Crystal record: Hg2ZnS2Se (I-4m2)

Hg2ZnS2Se was built from Cd2ZnS2Se (I-4m2; itself made from CdS by substitution) by replacing Cd by Hg.

How was it computed?
PBEsol: plane-wave DFT (Quantum ESPRESSO), gave the structure
PET-OMAD-S: machine-learned potential, relaxed for itself
MS2: meta-GGA DFT (VASP), at the PBEsol geometry
LDA: plane-wave DFT (GPAW), relaxed for itself

Computing times, on virtual CPUs of a shared server
Method | k-points | One run
PBEsol (Quantum ESPRESSO) | 9×9×9 | 1.9 min on 6 CPUs
LDA (GPAW) | 9×9×9 | not given
MS2 (VASP) | 9×9×9 | not given
PET-OMAD-S | n/a | under 1 s on 1 CPU
One run is the wall time to compute the 6-atom cell from scratch, at fixed geometry with those k-points, plus any analysis of its bands, orbitals and charges, which differs between methods.

Spin-orbit coupling is left out of the properties listed below, though the crystal holds Hg. The formation energy's elemental references include the S8 molecule.

Where are the atoms?
{"space_group": "I-4m2 (No. 119)", "abc_angstrom": [4.057, 4.057, 17.643], "angles": [90, 90, 90], "sites": [["S", "4f", 0, 0.5, 0.0682], ["Zn", "2a", 0, 0, 0], ["Se", "2d", 0.5, 0, 0.25], ["Hg", "4e", 0, 0, 0.345]]}

Zn has 4 S at 2.36 Å; Hg has 2 S at 2.54 and 2 Se at 2.63 Å.

What does the calculation predict?
Property | PBEsol | PET-OMAD-S | MS2 | LDA
Band gap (eV) | 0.00 | n/a | 0.13 | 0.00
Formation energy (eV/atom) | −0.369 | −0.378 | n/a | −0.441
Volume per atom (Å³) | 24.20 | 24.13 | n/a | 23.42
Bulk modulus (GPa) | n/a | 60 | n/a | n/a

It has no band gap in PBEsol.

What is known of its stability?
At 0 K, PET-OMAD-S finds no imaginary vibration in a supercell of 24 atoms.